Relaxed structures: ZnTe

In ZnTe, one Zn atom in 16 was replaced by Sc, Hf or Re. All runs used one cell of 32 atoms, in which the atoms and the lattice relaxed.

Sc substituting for Zn in ZnTe (F-43m), 1 in 16, spin-polarized, relaxed in r2SCAN:
{"group": "I-43m", "cell": {"a": 12.318}, "sites": [["Sc", "2a", 0, 0, 0], ["Te", "8c", 0.1322, 0.1322, 0.8678], ["Te", "24g", 0.1238, 0.1238, 0.3747], ["Zn", "6b", 0, 0, 0.5], ["Zn", "24g", 0.0005, 0.2532, 0.2532]]}

Sc substituting for Zn in ZnTe (F-43m), 1 in 16, spin-polarized, relaxed in PBEsol:
{"group": "I-43m", "cell": {"a": 12.216}, "sites": [["Sc", "2a", 0, 0, 0], ["Te", "8c", 0.132, 0.132, 0.868], ["Te", "24g", 0.1238, 0.1238, 0.3747], ["Zn", "6b", 0, 0, 0.5], ["Zn", "24g", 0.0007, 0.2531, 0.2531]]}

Sc substituting for Zn in ZnTe (F-43m), 1 in 16, spin-polarized, relaxed in r2SCAN+rVV10:
{"group": "I-43m", "cell": {"a": 12.25}, "sites": [["Sc", "2a", 0, 0, 0], ["Te", "8c", 0.1324, 0.1324, 0.8676], ["Te", "24g", 0.1237, 0.1237, 0.3747], ["Zn", "6b", 0, 0, 0.5], ["Zn", "24g", 0.0006, 0.2532, 0.2532]]}

Hf substituting for Zn in ZnTe (F-43m), 1 in 16, spin-polarized, relaxed in r2SCAN:
{"group": "I-43m", "cell": {"a": 12.297}, "sites": [["Hf", "2a", 0, 0, 0], ["Te", "8c", 0.1314, 0.1314, 0.8686], ["Te", "24g", 0.1238, 0.1238, 0.3746], ["Zn", "6b", 0, 0, 0.5], ["Zn", "24g", 0.0001, 0.2529, 0.2529]]}

Hf substituting for Zn in ZnTe (F-43m), 1 in 16, spin-polarized, relaxed in PBEsol:
{"group": "I-43m", "cell": {"a": 12.215}, "sites": [["Hf", "2a", 0, 0, 0], ["Te", "8c", 0.1307, 0.1307, 0.8693], ["Te", "24g", 0.124, 0.124, 0.3749], ["Zn", "6b", 0, 0, 0.5], ["Zn", "24g", 0.001, 0.253, 0.253]]}

Hf substituting for Zn in ZnTe (F-43m), 1 in 16, spin-polarized, relaxed in r2SCAN+rVV10:
{"group": "I-43m", "cell": {"a": 12.229}, "sites": [["Hf", "2a", 0, 0, 0], ["Te", "8c", 0.1316, 0.1316, 0.8684], ["Te", "24g", 0.1237, 0.1237, 0.3746], ["Zn", "6b", 0, 0, 0.5], ["Zn", "24g", 0.0001, 0.253, 0.253]]}

Re substituting for Zn in ZnTe (F-43m), 1 in 16, spin-polarized, relaxed in r2SCAN:
{"group": "I-43m", "cell": {"a": 12.22}, "sites": [["Re", "2a", 0, 0, 0], ["Te", "8c", 0.1227, 0.1227, 0.8773], ["Te", "24g", 0.1249, 0.1249, 0.3748], ["Zn", "6b", 0, 0, 0.5], ["Zn", "24g", 0.0001, 0.2501, 0.7499]]}

Re substituting for Zn in ZnTe (F-43m), 1 in 16, spin-polarized, relaxed in r2SCAN+rVV10:
{"group": "I-43m", "cell": {"a": 12.153}, "sites": [["Re", "2a", 0, 0, 0], ["Te", "8c", 0.123, 0.123, 0.877], ["Te", "24g", 0.1249, 0.1249, 0.3747], ["Zn", "6b", 0, 0, 0.5], ["Zn", "24g", 0.0003, 0.2502, 0.7498]]}
